Relaxed structures: YScAlN3

In YScAlN3, one N atom in 12 (next to 3 Sc and 3 Y) was replaced by C, O or S. All runs used one cell of 24 atoms, in which the atoms and the lattice relaxed.

C substituting for N (next to 3 Sc and 3 Y) in YScAlN3 (P3m1), 1 in 12, relaxed in PBE (VASP):
{"group": "P3m1", "cell": {"a": 6.431, "c": 7.82}, "sites": [["Al", "1a", 0, 0, 0.6733], ["Al", "3d", 0.5004, 0.0007, 0.6727], ["C", "1a", 0, 0, 0.1532], ["N", "1b", "1/3", "2/3", 0.5312], ["N", "1c", "2/3", "1/3", 0.8188], ["N", "3d", 0.0006, 0.5003, 0.1527], ["N", "3d", 0.1672, 0.3345, 0.8171], ["N", "3d", 0.3353, 0.1676, 0.531], ["Sc", "1b", "1/3", "2/3", 0.9858], ["Sc", "3d", 0.335, 0.1675, 0.9825], ["Y", "1c", "2/3", "1/3", 0.3385], ["Y", "3d", 0.1675, 0.335, 0.3439]]}

O substituting for N (next to 3 Sc and 3 Y) in YScAlN3 (P3m1), 1 in 12, relaxed in PBE (VASP):
{"group": "P3m1", "cell": {"a": 6.39, "c": 7.791}, "sites": [["Al", "1a", 0, 0, 0.6734], ["Al", "3d", 0.0007, 0.5004, 0.6723], ["N", "1b", "1/3", "2/3", 0.5299], ["N", "1c", "2/3", "1/3", 0.819], ["N", "3d", 0.166, 0.3319, 0.8187], ["N", "3d", 0.3327, 0.1663, 0.531], ["N", "3d", 0.5002, 0.0004, 0.152], ["O", "1a", 0, 0, 0.152], ["Sc", "1b", "1/3", "2/3", 0.9868], ["Sc", "3d", 0.3389, 0.1694, 0.9824], ["Y", "1c", "2/3", "1/3", 0.3403], ["Y", "3d", 0.1676, 0.3352, 0.3431]]}

S substituting for N (next to 3 Sc and 3 Y) in YScAlN3 (P3m1), 1 in 12, relaxed in PBE (VASP):
{"group": "P3m1", "cell": {"a": 6.482, "c": 7.921}, "sites": [["Al", "1a", 0, 0, 0.6757], ["Al", "3d", 0.0023, 0.5011, 0.6728], ["N", "1b", "1/3", "2/3", 0.5377], ["N", "1c", "2/3", "1/3", 0.8123], ["N", "3d", 0.1668, 0.3336, 0.8156], ["N", "3d", 0.3351, 0.1676, 0.531], ["N", "3d", 0.5001, 0.0002, 0.1514], ["S", "1a", 0, 0, 0.1488], ["Sc", "1b", "1/3", "2/3", 0.9928], ["Sc", "3d", 0.3517, 0.1759, 0.9734], ["Y", "1c", "2/3", "1/3", 0.333], ["Y", "3d", 0.1723, 0.3447, 0.3557]]}
